Orthorhombic LaIBr2 from first principles

LaIBr2 was derived from LaI3 (Cmcm) by replacing 66.7% of the I by Br in an ordered pattern.

Our DFT code relaxed the cell in r2SCAN+D3(BJ), with our DFT code's soft PAW datasets, plane waves to 500 eV, Gaussian smearing of 0.02 eV. A copy was also relaxed with the hybrid HSE06+D3(BJ) (our DFT code) and rVV10 (our DFT code).

Computing times, on virtual CPUs of a shared AMD EPYC server
Method | k-points | One run
r2SCAN+D3(BJ) (our DFT code) | 6×6×3 | 67 s on 1 CPU
r2SCAN+D3(BJ) (VASP) | 6×6×3 | not given
rVV10 (our DFT code) | 6×6×3 | 50 s on 1 CPU
DD-RSH-CAM (our DFT code) | 4×4×2 | 90 s on 2 CPUs
HSE06+D3(BJ) (our DFT code) | 4×4×2 | 2.6 min on 1 CPU
One run is the wall time to compute the 8-atom cell from scratch, at fixed geometry with those k-points, plus any analysis of its bands, orbitals and charges, which differs between methods. One run of DD-RSH-CAM (our DFT code) leaves out the run for its permittivity. Semilocal runs correct the energies, forces and stresses of HSE06+D3(BJ) (our DFT code) for a coarse k-mesh, and a single run's time leaves them out.

Spin-orbit coupling is left out of the properties listed below, though the crystal holds I. The formation energy's elemental references include the Br2 molecule and the I2 molecule. HSE06+D3(BJ) (our DFT code): In tests on layered crystals, this functional made a layer's own lattice about 1% too small, and put the layers about 3% too close. The HSE06+D3(BJ) k-mesh is coarse, which can put its gap about 0.05 eV off.

The crystal is orthorhombic (Cmc21). Its primitive cell in POSCAR format:
LaIBr2
1.0
2.1469 -6.7301 0
2.1469 6.7301 0
0 0 9.5956
Br I La
4 2 2
Direct
0.4078 0.5922 0.2605
0.5922 0.4078 0.7605
0.8432 0.1568 0.5606
0.1568 0.8432 0.0606
0.1277 0.8723 0.433
0.8723 0.1277 0.933
0.7569 0.2431 0.2459
0.2431 0.7569 0.7459

Band gap (eV): r2SCAN+D3(BJ) gives 2.98, HSE06+D3(BJ) gives 3.42, rVV10 gives 2.40
Formation energy (eV/atom): r2SCAN+D3(BJ) gives −2.350, HSE06+D3(BJ) gives −2.353, rVV10 gives −2.197
Volume per atom (Å³): r2SCAN+D3(BJ) gives 34.66, HSE06+D3(BJ) gives 32.58, rVV10 gives 34.72
Bulk modulus (GPa): HSE06+D3(BJ) gives 25, rVV10 gives 23

In r2SCAN+D3(BJ) the gap is indirect; the valence edge is mainly Br p and I p; the conduction edge is mainly La d and La f. The hybrid DD-RSH-CAM in our DFT code disagrees on the band gap, giving 4.41 eV.

At 0 K, r2SCAN+D3(BJ) finds no imaginary vibration at the zone centre. Its r2SCAN+D3(BJ) energy of mixing from LaI3 and LaBr3 in the Cmcm structure is +9 meV/atom.